Relaxed structures: GaAlO3

Superlattices of GaAlO3 and GaInO3 were built with (100) interfaces. Each has n planes of Al and then n of In, and n was varied. Indices refer to the conventional cell of the ordered crystal (Cm). Each stands free: its atoms and lattice relaxed, so the two kinds of layer share one in-plane lattice. The two pure crystals are given unstrained, in the same structure.

Ga2AlInO6 (Cm), 1 + 1 superlattice, relaxed in PBEsol (VASP):
{"group": "Cm", "cell": {"a": 12.523, "b": 3.115, "c": 5.882, "beta": 102.61}, "sites": [["Al", "2a", 0.0952, 0, 0.7975], ["Ga", "2a", 0.1544, 0.5, 0.3071], ["Ga", "2a", 0.4146, 0.5, 0.2062], ["In", "2a", 0.3454, 0, 0.6801], ["O", "2a", 0.0219, 0.5, 0.758], ["O", "2a", 0.1542, 0, 0.1033], ["O", "2a", 0.1653, 0, 0.5585], ["O", "2a", 0.3215, 0.5, 0.4152], ["O", "2a", 0.3328, 0.5, 0.9106], ["O", "2a", 0.4949, 0, 0.2635]]}
